Crystal record: Sc2GaAlO6 (R-3)

Sc2GaAlO6 was built from La2GaAlO6 (R-3; itself made from LaAlO3 by substitution) by replacing La by Sc.

PBE: plane-wave DFT (VASP), gave the structure
MACE-MPA-0+D3(BJ): machine-learned potential, relaxed for itself

Computing times, on virtual CPUs of a shared server
Method | k-points | One run
PBE (VASP) | 6×6×6 | 4.3 min on 1 CPU
MACE-MPA-0+D3(BJ) | n/a | under 1 s on 1 CPU
One run is the wall time to compute the 10-atom cell from scratch, at fixed geometry with those k-points, plus any analysis of its bands, orbitals and charges, which differs between methods.

The crystal is trigonal (R-3). Its primitive cell in JSON:
{"lattice_angstrom": [[2.6205, 1.5129, 4.4456], [-2.6205, 1.5129, 4.4456], [0.0, -3.0259, 4.4456]], "species": ["O", "O", "O", "O", "O", "O", "Al", "Ga", "Sc", "Sc"], "fractional": [[0.873, 0.221, 0.6416], [0.221, 0.6416, 0.873], [0.6416, 0.873, 0.221], [0.127, 0.779, 0.3584], [0.3584, 0.127, 0.779], [0.779, 0.3584, 0.127], [0.0, 0.0, 0.0], [0.5, 0.5, 0.5], [0.2147, 0.2147, 0.2147], [0.7853, 0.7853, 0.7853]]}

Property | Method and value
Band gap (eV) | PBE gives 4.61
Formation energy (eV/atom) | PBE gives −2.885, MACE-MPA-0+D3(BJ) gives −3.125
Volume per atom (Å³) | PBE gives 10.58, MACE-MPA-0+D3(BJ) gives 10.19
Bulk modulus (GPa) | MACE-MPA-0+D3(BJ) gives 154
Harmonic-mean hole mass (m_e) | PBE gives 1.18

In PBE the gap is nearly direct; the valence edge is mainly O p; the conduction edge is mainly Sc d.

At 0 K, MACE-MPA-0+D3(BJ) finds no imaginary vibration in a supercell of 80 atoms.